Relaxed structures: ScSbTe3

The amount of Y in ScSbTe3 was varied, by putting it in place of one Sc atom in cells of 40 and 20 atoms. In each cell the atoms and the lattice relaxed.

Y substituting for Sc in ScSbTe3 (Pnma), 12.5% Y, relaxed in r2SCAN (VASP):
40
Lattice="0 -8.4685 0 10.7036 0 -0.0003 0.0002 4.2342 15.0324" pbc="T T T"
Te 3.543 -5.289 0.48
Te 3.543 -1.062 0.48
Sc 9.101 -5.295 0.551
Sc 9.101 -1.057 0.551
Te 10.634 -7.41 1.819
Te 10.641 -3.176 1.806
Sb 5.889 -7.41 2.117
Sb 5.889 -3.176 2.13
Te 7.597 -5.295 3.109
Te 7.597 -1.056 3.109
Te 2.247 -5.286 4.389
Te 2.247 -1.066 4.389
Sb 0.51 -3.176 5.339
Sb 0.551 1.059 5.364
Te 5.201 1.059 5.633
Te 5.306 -3.176 5.71
Sc 3.734 -5.281 6.951
Te 8.952 -5.224 7.032
Sc 3.734 -1.07 6.951
Te 8.952 -1.128 7.032
Te 1.796 -3.176 7.909
Te 1.805 1.059 7.943
Y 6.979 1.059 8.047
Sc 6.928 -3.176 8.067
Te 5.332 -5.226 9.324
Te 5.332 -1.125 9.324
Sb 10.202 -5.282 9.601
Sb 10.202 -1.07 9.601
Te 8.486 -3.176 10.606
Te 8.57 1.059 10.701
Te 3.088 -3.176 11.972
Te 3.104 1.059 11.953
Sb 4.804 -1.062 12.947
Sb 4.804 3.179 12.947
Te 0.068 -1.066 13.267
Te 0.068 3.183 13.267
Sc 1.601 -3.176 14.533
Sc 1.599 1.059 14.51
Te 7.173 -3.176 14.584
Te 7.165 1.059 14.597

Y substituting for Sc in ScSbTe3 (Pnma), 12.5% Y, relaxed in PBEsol (VASP):
40
Lattice="0 -8.3529 0 10.5069 0 -0.0135 -0.0184 4.1764 14.3157" pbc="T T T"
Sc 8.876 -5.221 0.454
Sc 8.876 -1.044 0.454
Te 3.515 -5.217 0.554
Te 3.515 -1.048 0.554
Te 10.379 -3.132 1.749
Te 10.364 -7.309 1.768
Sb 5.717 -7.309 2.04
Sb 5.71 -3.132 2.084
Te 7.474 -5.224 3.005
Te 7.474 -1.041 3.005
Te 2.213 -5.216 4.122
Te 2.213 -1.048 4.122
Sb 0.433 -3.132 5.027
Sb 0.465 1.044 5.072
Te 5.016 1.044 5.298
Te 5.133 -3.132 5.374
Te 8.825 -5.151 6.59
Te 8.825 -1.114 6.59
Sc 3.605 -5.209 6.674
Sc 3.605 -1.056 6.674
Sc 6.856 -3.132 7.625
Y 6.895 1.044 7.595
Te 1.721 -3.132 7.653
Te 1.738 1.044 7.694
Te 5.304 -5.154 8.942
Te 5.304 -1.111 8.942
Sb 10.068 -5.217 9.223
Sb 10.068 -1.048 9.223
Te 8.299 -3.132 10.16
Te 8.357 1.044 10.258
Te 2.986 -3.132 11.328
Te 3.007 1.044 11.303
Sb 4.762 -1.049 12.248
Sb 4.762 3.137 12.248
Te 0.117 -1.053 12.566
Te 0.117 3.141 12.566
Te 6.989 -3.132 13.742
Te 6.97 1.044 13.775
Sc 1.607 -3.132 13.886
Sc 1.608 1.044 13.854

Y substituting for Sc in ScSbTe3 (Pnma), 25% Y, relaxed in r2SCAN (VASP):
20
Lattice="0 -4.2548 0 -10.7556 0 0.0033 0.0031 0 -15.0532" pbc="T T T"
Te -7.196 -1.064 -14.53
Sc -1.616 -1.064 -14.489
Te -0.09 -3.191 -13.222
Sb -4.834 -3.191 -12.925
Te -3.135 -1.064 -11.938
Te -8.5 -1.064 -10.671
Sb -10.221 -3.191 -9.741
Te -5.53 -3.191 -9.412
Sc -7.02 -1.064 -8.105
Te -1.71 -1.064 -8.063
Te -8.954 -3.191 -7.152
Y -3.758 -3.191 -6.983
Te -5.46 -1.064 -5.705
Sb -0.461 -1.064 -5.499
Te -2.082 -3.191 -4.369
Te -7.647 -3.191 -3.024
Sb -5.946 -1.064 -2.043
Te -10.669 -1.064 -1.722
Sc -9.149 -3.191 -0.469
Te -3.545 -3.191 -0.436

Y substituting for Sc in ScSbTe3 (Pnma), 25% Y, relaxed in PBEsol (VASP):
20
Lattice="0 -4.1977 0 -10.5694 0 0.0261 0.0351 0 -14.3075" pbc="T T T"
Sc -1.617 -1.049 -13.844
Te -6.996 -1.049 -13.708
Te -0.13 -3.148 -12.537
Sb -4.783 -3.148 -12.24
Te -3.033 -1.049 -11.296
Te -8.327 -1.049 -10.173
Sb -10.084 -3.148 -9.263
Te -5.501 -3.148 -8.995
Te -1.597 -1.049 -7.729
Sc -6.937 -1.049 -7.623
Y -3.615 -3.148 -6.696
Te -8.804 -3.148 -6.629
Te -5.257 -1.049 -5.335
Sb -0.387 -1.049 -5.081
Te -2.096 -3.148 -4.053
Te -7.541 -3.148 -2.945
Sb -5.779 -1.049 -2.027
Te -10.407 -1.049 -1.696
Te -3.525 -3.148 -0.553
Sc -8.929 -3.148 -0.391
